Orthorhombic Zr2TaMoSi4 from first principles

This crystal was modelled from Ti2TaMoSi4 (Pmm2; itself made from TiSi by substitution) by replacing Ti by Zr.

How was it computed?
The geometry is from PBEsol (420 eV cutoff) under symmetry constraints. Values from r2SCAN follow a separate relaxation.

Computing times, on virtual CPUs of a shared Intel Xeon (Granite Rapids) server
Method | k-points | One run
PBEsol | 12×5×7 | 1.9 min on 1 CPU
r2SCAN | 12×5×7 | 78 s on 1 CPU
One run is the wall time to compute the 8-atom cell from scratch, at fixed geometry with those k-points, plus any analysis of its bands, orbitals and charges, which differs between methods.

The cell's proportions changed by 32% as it relaxed. A machine-learned potential finds that this structure, once disturbed, distorts and gains at least 204 meV per atom. The density of states is a broadened average over interpolated bands, and can be 20% or more from the value at the Fermi level itself.

Where are the atoms?
The crystal is orthorhombic (Pmm2). Its primitive cell in POSCAR format:
Zr2TaMoSi4
1.0
3.6182 0 0
0 7.372 0
0 0 4.9293
Si Zr Mo Ta
4 2 1 1
Direct
0 0.7528 0.6204
0 0.2472 0.6204
0.5 0.2598 0.9884
0.5 0.7402 0.9884
0.5 0.5 0.4693
0 0 0.1214
0 0.5 0.9864
0.5 0 0.6113

What does the calculation predict?
Property | PBEsol | r2SCAN
Formation energy (eV/atom) | −0.452 | −0.397
Volume per atom (Å³) | 16.44 | 16.84
Density of states at E_F (states/eV per atom) | 0.52 | 0.46

It has no band gap in PBEsol, and the states at the Fermi level are mainly Zr d and Mo d. The machine-learned potential SevenNet-l3i5 has no result, as it relaxes the crystal to another structure.